Relaxed structures: Hf3Ta2S3Se7

In Hf3Ta2S3Se7, one S atom in 9 (site 2 of 3) was replaced by F or As. All runs used one cell of 45 atoms, in which the atoms and the lattice relaxed.

Hf3Ta2S3Se7 (P3m1), relaxed in r2SCAN+D3(BJ):
{"group": "P3m1", "cell": {"a": 3.61, "c": 30.598}, "sites": [["Hf", "1a", 0, 0, 0.005], ["Hf", "1a", 0, 0, 0.3977], ["Hf", "1a", 0, 0, 0.6035], ["S", "1b", "1/3", "2/3", 0.1475], ["S", "1b", "1/3", "2/3", 0.7536], ["S", "1c", "2/3", "1/3", 0.0514], ["Se", "1b", "1/3", "2/3", 0.3448], ["Se", "1b", "1/3", "2/3", 0.5507], ["Se", "1b", "1/3", "2/3", 0.9514], ["Se", "1c", "2/3", "1/3", 0.245], ["Se", "1c", "2/3", "1/3", 0.4504], ["Se", "1c", "2/3", "1/3", 0.6563], ["Se", "1c", "2/3", "1/3", 0.8511], ["Ta", "1a", 0, 0, 0.1928], ["Ta", "1a", 0, 0, 0.7989]]}

Hf3Ta2S3Se7 (P3m1), relaxed in rVV10:
{"group": "P3m1", "cell": {"a": 3.655, "c": 30.628}, "sites": [["Hf", "1a", 0, 0, 0.0053], ["Hf", "1a", 0, 0, 0.3976], ["Hf", "1a", 0, 0, 0.6036], ["S", "1b", "1/3", "2/3", 0.0521], ["S", "1c", "2/3", "1/3", 0.1465], ["S", "1c", "2/3", "1/3", 0.753], ["Se", "1b", "1/3", "2/3", 0.2456], ["Se", "1b", "1/3", "2/3", 0.4513], ["Se", "1b", "1/3", "2/3", 0.6574], ["Se", "1b", "1/3", "2/3", 0.8522], ["Se", "1c", "2/3", "1/3", 0.3437], ["Se", "1c", "2/3", "1/3", 0.5498], ["Se", "1c", "2/3", "1/3", 0.9507], ["Ta", "1a", 0, 0, 0.1923], ["Ta", "1a", 0, 0, 0.7989]]}

F substituting for S (site 2 of 3) in Hf3Ta2S3Se7 (P3m1), 1 in 9, relaxed in r2SCAN+D3(BJ):
{"group": "P31m", "cell": {"a": 6.227, "c": 30.598}, "sites": [["F", "1a", 0, 0, 0.0343], ["Hf", "3c", 0, 0.6563, 0.0052], ["Hf", "3c", 0, 0.6667, 0.6039], ["Hf", "3c", 0, 0.6667, 0.3978], ["S", "2b", "1/3", "2/3", 0.0535], ["S", "3c", 0, 0.3323, 0.1471], ["S", "3c", 0, 0.333, 0.754], ["Se", "1a", 0, 0, 0.2449], ["Se", "1a", 0, 0, 0.4508], ["Se", "1a", 0, 0, 0.6569], ["Se", "1a", 0, 0, 0.8517], ["Se", "2b", "1/3", "2/3", 0.2451], ["Se", "2b", "1/3", "2/3", 0.4508], ["Se", "2b", "1/3", "2/3", 0.6569], ["Se", "2b", "1/3", "2/3", 0.8519], ["Se", "3c", 0, 0.3325, 0.9524], ["Se", "3c", 0, 0.3333, 0.3448], ["Se", "3c", 0, 0.3333, 0.5509], ["Ta", "3c", 0, 0.6659, 0.1928], ["Ta", "3c", 0, 0.666, 0.7995]]}

F substituting for S (site 2 of 3) in Hf3Ta2S3Se7 (P3m1), 1 in 9, relaxed in rVV10:
{"group": "P31m", "cell": {"a": 6.304, "c": 30.645}, "sites": [["F", "1a", 0, 0, 0.0352], ["Hf", "3c", 0, 0.6555, 0.0056], ["Hf", "3c", 0, 0.6667, 0.3976], ["Hf", "3c", 0, 0.6667, 0.604], ["S", "2b", "1/3", "2/3", 0.0544], ["S", "3c", 0, 0.332, 0.146], ["S", "3c", 0, 0.3336, 0.7535], ["Se", "1a", 0, 0, 0.2454], ["Se", "1a", 0, 0, 0.4516], ["Se", "1a", 0, 0, 0.658], ["Se", "1a", 0, 0, 0.8531], ["Se", "2b", "1/3", "2/3", 0.2456], ["Se", "2b", "1/3", "2/3", 0.4516], ["Se", "2b", "1/3", "2/3", 0.658], ["Se", "2b", "1/3", "2/3", 0.853], ["Se", "3c", 0, 0.3322, 0.9518], ["Se", "3c", 0, 0.3333, 0.55], ["Se", "3c", 0, 0.3333, 0.3436], ["Ta", "3c", 0, 0.6657, 0.1922], ["Ta", "3c", 0, 0.667, 0.7996]]}

As substituting for S (site 2 of 3) in Hf3Ta2S3Se7 (P3m1), 1 in 9, relaxed in r2SCAN+D3(BJ):
{"group": "P31m", "cell": {"a": 6.256, "c": 30.466}, "sites": [["As", "1a", 0, 0, 0.0576], ["Hf", "3c", 0, 0.6666, 0.3971], ["Hf", "3c", 0, 0.6667, 0.6038], ["Hf", "3c", 0, 0.6683, 0.0052], ["S", "2b", "1/3", "2/3", 0.0514], ["S", "3c", 0, 0.325, 0.1462], ["S", "3c", 0, 0.3332, 0.7545], ["Se", "1a", 0, 0, 0.2416], ["Se", "1a", 0, 0, 0.4501], ["Se", "1a", 0, 0, 0.6568], ["Se", "1a", 0, 0, 0.8524], ["Se", "2b", "1/3", "2/3", 0.2448], ["Se", "2b", "1/3", "2/3", 0.4501], ["Se", "2b", "1/3", "2/3", 0.6568], ["Se", "2b", "1/3", "2/3", 0.8524], ["Se", "3c", 0, 0.3331, 0.3441], ["Se", "3c", 0, "1/3", 0.5508], ["Se", "3c", 0, 0.3335, 0.9506], ["Ta", "3c", 0, 0.6501, 0.1911], ["Ta", "3c", 0, 0.6662, 0.8001]]}

As substituting for S (site 2 of 3) in Hf3Ta2S3Se7 (P3m1), 1 in 9, relaxed in rVV10:
{"group": "P31m", "cell": {"a": 6.333, "c": 30.574}, "sites": [["As", "1a", 0, 0, 0.0582], ["Hf", "3c", 0, 0.6666, 0.3974], ["Hf", "3c", 0, 0.6667, 0.6038], ["Hf", "3c", 0, 0.6683, 0.0051], ["S", "2b", "1/3", "2/3", 0.0515], ["S", "3c", 0, 0.325, 0.1461], ["S", "3c", 0, 0.3331, 0.7534], ["Se", "1a", 0, 0, 0.2429], ["Se", "1a", 0, 0, 0.4512], ["Se", "1a", 0, 0, 0.6576], ["Se", "1a", 0, 0, 0.8527], ["Se", "2b", "1/3", "2/3", 0.2462], ["Se", "2b", "1/3", "2/3", 0.4512], ["Se", "2b", "1/3", "2/3", 0.6576], ["Se", "2b", "1/3", "2/3", 0.8528], ["Se", "3c", 0, 0.3331, 0.3434], ["Se", "3c", 0, "1/3", 0.5499], ["Se", "3c", 0, 0.3336, 0.9495], ["Ta", "3c", 0, 0.6498, 0.1916], ["Ta", "3c", 0, 0.6659, 0.7994]]}
